Relaxed structures: CdZnTe2

The outermost plane of Te on both faces of a (110) film of CdZnTe2 was replaced by S or Se. The film has 16 atoms in its cell. They relaxed, at the in-plane lattice that an earlier step gave it.

A (110) film of CdZnTe2, about 9 Å thick, relaxed in PBEsol (VASP):
16
Lattice="7.6696 -0.0002 0 -2.494 7.2528 0 0 0 19.8893" pbc="T T F"
Te -1.249 6.222 6.285
Te 3.913 2.837 6.462
Cd 3.551 0.191 7.188
Zn 6.183 3.829 7.208
Zn 2.722 3.543 8.67
Cd -2.369 7.132 8.671
Te 0.198 2.706 8.811
Te 2.672 6.174 9.038
Te 3.919 2.548 10.851
Te -1.049 6.333 11.079
Cd -1.122 3.506 11.218
Zn 1.475 7.17 11.219
Zn 7.43 0.203 12.681
Cd 2.304 3.818 12.701
Te 2.666 6.464 13.428
Te -0.002 2.596 13.605

A (110) film of CdZnTe2, about 9 Å thick, with S for the outermost Te, relaxed in PBEsol (VASP):
16
Lattice="7.6696 -0.0002 0 -2.494 7.2528 0 0 0 20.3401" pbc="T T F"
S -1.182 6.138 7.012
S 4.036 2.779 7.113
Cd 3.408 0.294 7.545
Zn 6.034 3.926 7.541
Te 0.229 2.69 8.909
Zn 2.777 3.525 8.876
Cd -2.351 7.114 9.007
Te 2.669 6.172 9.21
Te 3.916 2.545 11.13
Cd -1.104 3.487 11.333
Te -1.018 6.316 11.431
Zn 1.53 7.151 11.464
Zn 7.281 0.299 12.799
Cd 2.161 3.92 12.795
S 2.789 6.405 13.227
S 0.065 2.512 13.328

A (110) film of CdZnTe2, about 9 Å thick, with Se for the outermost Te, relaxed in PBEsol (VASP):
16
Lattice="7.6696 -0.0002 0 -2.494 7.2528 0 0 0 20.3401" pbc="T T F"
Se -1.217 6.178 6.798
Se 3.981 2.806 6.932
Cd 3.461 0.256 7.485
Zn 6.099 3.885 7.504
Zn 2.762 3.528 8.894
Te 0.221 2.696 8.967
Cd -2.358 7.12 8.961
Te 2.672 6.17 9.225
Te 3.919 2.544 11.115
Cd -1.111 3.493 11.379
Te -1.026 6.322 11.373
Zn 1.515 7.154 11.447
Zn 7.346 0.258 12.836
Cd 2.214 3.882 12.855
Se 2.734 6.432 13.408
Se 0.03 2.551 13.542
